Relaxed structures: Cr8Ru

One point defect at a time was put into Cr8Ru: Cr vacancy (14-fold site); Cr vacancy (8-fold site); C interstitial. The perfect cell has 27 atoms. Its lattice was held, and the atoms relaxed.

A neutral Cr vacancy (14-fold site) in Cr8Ru (I4/mmm), 27-atom cell, relaxed in r2SCAN:
{"group": "Fmm2", "cell": {"a": 8.557, "b": 12.119, "c": 12.119}, "sites": [["Cr", "4a", 0, 0, 0.6615], ["Cr", "8c", 0, 0.166, 0.1646], ["Cr", "8c", 0, 0.1684, 0.5009], ["Cr", "8c", 0, 0.1706, 0.834], ["Cr", "8d", 0.1683, 0, 0.1622], ["Cr", "8d", 0.1697, 0, 0.5048], ["Cr", "16e", 0.1672, 0.1719, 0.3334], ["Cr", "16e", 0.1673, 0.1671, 0.6655], ["Cr", "16e", 0.1676, 0.1682, 0.0007], ["Ru", "4a", 0, 0, 0.333], ["Ru", "8d", 0.1652, 0, 0.8339]]}

A neutral Cr vacancy (14-fold site) in Cr8Ru (I4/mmm), 27-atom cell, relaxed in PBEsol:
{"group": "Fmm2", "cell": {"a": 8.513, "b": 12.058, "c": 12.058}, "sites": [["Cr", "4a", 0, 0, 0.6614], ["Cr", "8c", 0, 0.166, 0.1645], ["Cr", "8c", 0, 0.1681, 0.5009], ["Cr", "8c", 0, 0.1708, 0.8342], ["Cr", "8d", 0.1677, 0, 0.1619], ["Cr", "8d", 0.1699, 0, 0.5049], ["Cr", "16e", 0.167, 0.1674, 0.0006], ["Cr", "16e", 0.1672, 0.1672, 0.6655], ["Cr", "16e", 0.1673, 0.172, 0.3336], ["Ru", "4a", 0, 0, 0.3331], ["Ru", "8d", 0.1649, 0, 0.834]]}

A neutral Cr vacancy (8-fold site) in Cr8Ru (I4/mmm), 27-atom cell, relaxed in r2SCAN:
{"group": "Imm2", "cell": {"a": 8.557, "b": 8.57, "c": 8.57}, "sites": [["Cr", "2b", 0, 0.5, 0.0046], ["Cr", "4c", 0.167, 0, 0.8311], ["Cr", "4c", 0.1676, 0, 0.5026], ["Cr", "4d", 0, 0.165, 0.6659], ["Cr", "4d", 0, 0.1729, 0.9952], ["Cr", "4d", 0, 0.174, 0.3387], ["Cr", "8e", 0.1662, 0.3274, 0.4951], ["Cr", "8e", 0.1673, 0.3276, 0.8394], ["Cr", "8e", 0.1679, 0.3352, 0.1655], ["Ru", "2b", 0, 0.5, 0.665], ["Ru", "4c", 0.1667, 0, 0.1658]]}

A neutral Cr vacancy (8-fold site) in Cr8Ru (I4/mmm), 27-atom cell, relaxed in PBEsol:
{"group": "Imm2", "cell": {"a": 8.513, "b": 8.526, "c": 8.526}, "sites": [["Cr", "2a", 0, 0, 0.0042], ["Cr", "4c", 0.1673, 0.5, 0.8313], ["Cr", "4c", 0.1675, 0.5, 0.5024], ["Cr", "4d", 0, 0.3255, 0.3388], ["Cr", "4d", 0, 0.327, 0.9948], ["Cr", "4d", 0, 0.3348, 0.6658], ["Cr", "8e", 0.1659, 0.1719, 0.4945], ["Cr", "8e", 0.1674, 0.1645, 0.1659], ["Cr", "8e", 0.1674, 0.1727, 0.8396], ["Ru", "2a", 0, 0, 0.6654], ["Ru", "4c", 0.1666, 0.5, 0.1659]]}

A neutral C interstitial in Cr8Ru (I4/mmm), 27-atom cell, relaxed in r2SCAN:
{"group": "Fmm2", "cell": {"a": 8.557, "b": 12.119, "c": 12.119}, "sites": [["C", "4a", 0, 0, 0.4961], ["Cr", "4a", 0, 0, 0.3391], ["Cr", "4a", 0, 0, 0.9947], ["Cr", "8c", 0, 0.1638, 0.4998], ["Cr", "8c", 0, 0.1684, 0.8338], ["Cr", "8c", 0, 0.1745, 0.1674], ["Cr", "8d", 0.1643, 0, 0.8341], ["Cr", "8d", 0.2104, 0, 0.496], ["Cr", "16e", 0.1637, 0.1707, 0.9987], ["Cr", "16e", 0.1685, 0.1675, 0.3335], ["Cr", "16e", 0.1698, 0.1732, 0.6681], ["Ru", "4a", 0, 0, 0.6637], ["Ru", "8d", 0.1618, 0, 0.1699]]}

A neutral C interstitial in Cr8Ru (I4/mmm), 27-atom cell, relaxed in PBEsol:
{"group": "Fmm2", "cell": {"a": 8.513, "b": 12.058, "c": 12.058}, "sites": [["C", "4a", 0, 0, 0.4969], ["Cr", "4a", 0, 0, 0.3399], ["Cr", "4a", 0, 0, 0.9947], ["Cr", "8c", 0, 0.1632, 0.4997], ["Cr", "8c", 0, 0.1685, 0.8339], ["Cr", "8c", 0, 0.175, 0.1675], ["Cr", "8d", 0.1642, 0, 0.8336], ["Cr", "8d", 0.2117, 0, 0.4956], ["Cr", "16e", 0.1637, 0.1709, 0.9986], ["Cr", "16e", 0.1687, 0.1675, 0.3335], ["Cr", "16e", 0.1702, 0.1732, 0.6681], ["Ru", "4a", 0, 0, 0.6633], ["Ru", "8d", 0.161, 0, 0.1704]]}
